Relaxed structures: LiSi2N3

Films of LiSi2N3 with (110) faces were cut to different thicknesses. Each has the bulk's composition, and bare surfaces. Indices refer to the conventional cell of the ordered crystal (Cmc21). The in-plane lattice was held at the bulk's, and all atoms relaxed.

The (110) surface of LiSi2N3 (Cmc21), 4.6 Å film, relaxed in PBE (VASP):
12
Lattice="5.3436 0 0 0 4.8119 0 0 0 16.1494" pbc="T T F"
Li 1.924 2.331 6.268
N 3.809 3.036 6.549
N 1.898 0.41 6.78
Si 3.423 4.594 6.942
N 4.611 0.654 7.817
Si 4.418 2.399 8.029
Si 0.887 4.805 8.12
N 0.694 3.06 8.332
Si 1.882 2.188 9.208
N 3.407 2.816 9.369
N 1.496 0.63 9.6
Li 3.381 4.737 9.882

The (110) surface of LiSi2N3 (Cmc21), 9.2 Å film, relaxed in PBE (VASP):
24
Lattice="5.3436 0 0 0 4.8119 0 0 0 20.7656" pbc="T T F"
Li 1.863 2.349 6.461
N 3.799 3.016 6.521
N 1.914 0.408 6.816
Si 3.43 4.574 6.908
N 4.617 0.631 7.787
Si 4.402 2.378 7.997
Si 0.874 4.763 8.076
N 0.696 3.025 8.322
N 3.394 2.726 9.343
N 1.417 0.617 9.633
Si 1.757 2.359 9.581
Li 3.534 0.002 9.734
Li 4.423 2.408 11.032
N 1.196 3.023 11.133
Si 0.856 4.765 11.184
N 4.563 0.32 11.423
N 1.918 0.619 12.444
Si 1.739 2.357 12.69
Si 3.555 4.784 12.769
N 3.34 3.037 12.978
Si 4.527 2.168 13.857
N 0.699 2.813 13.949
N 4.158 0.61 14.244
Li 0.751 4.755 14.305

The (110) surface of LiSi2N3 (Cmc21), 13.8 Å film, relaxed in PBE (VASP):
36
Lattice="5.3436 0 0 0 4.8119 0 0 0 25.3819" pbc="T T F"
Li 1.862 2.346 6.456
N 3.795 3.01 6.531
N 1.913 0.404 6.803
Si 3.429 4.571 6.905
N 4.616 0.626 7.786
Si 4.405 2.374 8.005
Si 0.875 4.758 8.063
N 0.702 3.02 8.311
N 3.404 2.715 9.36
N 1.417 0.612 9.619
Si 1.761 2.355 9.573
Li 3.549 0.005 9.735
Li 4.41 2.401 11.119
N 1.184 3.019 11.117
Si 0.862 4.758 11.166
N 4.583 0.33 11.442
N 1.929 0.614 12.411
Si 1.724 2.353 12.664
Si 3.541 4.759 12.717
N 3.337 3.02 12.971
N 0.682 2.736 13.94
Si 4.404 2.352 14.216
N 4.082 0.613 14.265
Li 0.856 4.807 14.263
Li 1.717 2.411 15.647
N 3.849 3.018 15.763
Si 3.505 4.761 15.809
N 1.862 0.309 16.022
N 4.563 0.614 17.071
Si 4.391 2.352 17.319
Si 0.861 4.78 17.377
N 0.65 3.031 17.596
Si 1.837 2.165 18.477
N 3.352 2.81 18.579
N 1.471 0.604 18.851
Li 3.404 4.752 18.926
